Trigonal In4SbAs3Si4S4 from first principles

This crystal was modelled from InSbSnS (R3m) by replacing 75% of the Sb by As in an ordered pattern, then replacing Sn by Si.

How was it computed?
The geometry is from r2SCAN (VASP, 500 eV cutoff) under symmetry constraints. Values from PBEsol (GPAW) and the machine-learned potential PET-OMat-S follow a separate relaxation.

Computing times, on virtual CPUs of a shared Intel Xeon server
Method | k-points | One run
r2SCAN (VASP) | 5×5×5 | not given
r2SCAN (GPAW) | 5×5×5 | 18 min on 8 CPUs
PBEsol (GPAW) | 5×5×5 | 2.6 min on 4 CPUs
MS0 (VASP) | 5×5×5 | not given
HSE06 (VASP) | 6×6×6 | not given
PET-OMat-S | n/a | under 1 s on 1 CPU
One run is the wall time to compute the 16-atom cell from scratch, at fixed geometry with those k-points, plus any analysis of its bands, orbitals and charges, which differs between methods. HSE06 (VASP) takes its exact exchange from every second k-point along each axis.

A machine-learned potential finds that this structure, once disturbed, distorts and gains at least 79 meV per atom. The formation energy's elemental references include the S8 molecule. The density of states is a broadened average over interpolated bands, and can be 20% or more from the value at the Fermi level itself.

Where are the atoms?
data_In4SbAs3Si4S4
_symmetry_space_group_name_H-M 'R3m'
_symmetry_Int_Tables_number 160
_cell_length_a 8.91
_cell_length_b 8.91
_cell_length_c 17.472
_cell_angle_alpha 90
_cell_angle_beta 90
_cell_angle_gamma 120
loop_
_atom_site_label
_atom_site_fract_x
_atom_site_fract_y
_atom_site_fract_z
S1 0.1689 0.3379 0.193
S2 0 0 0.8596
In1 0.507 0.0139 0.0043
In2 0 0 0.0053
Si1 0 0 0.5282
Si2 0.3327 0.1663 0.1893
As1 0.332 0.166 0.0495
Sb1 0 0 0.3798

What does the calculation predict?
Property | Method and value
Formation energy (eV/atom) | r2SCAN gives −0.057, PBEsol gives −0.027, PET-OMat-S gives 0.005
Volume per atom (Å³) | r2SCAN gives 25.03, PBEsol gives 24.26, PET-OMat-S gives 25.79
Density of states within 0.4 eV of E_F (states/eV per atom) | r2SCAN gives 0.06, PBEsol gives 0.06

It has no band gap in r2SCAN, and the states at the Fermi level are mainly S p and Si s.

What is known of its stability?
At 0 K, PET-OMat-S finds it unstable, with imaginary vibration at the zone centre (down to 158i cm⁻¹).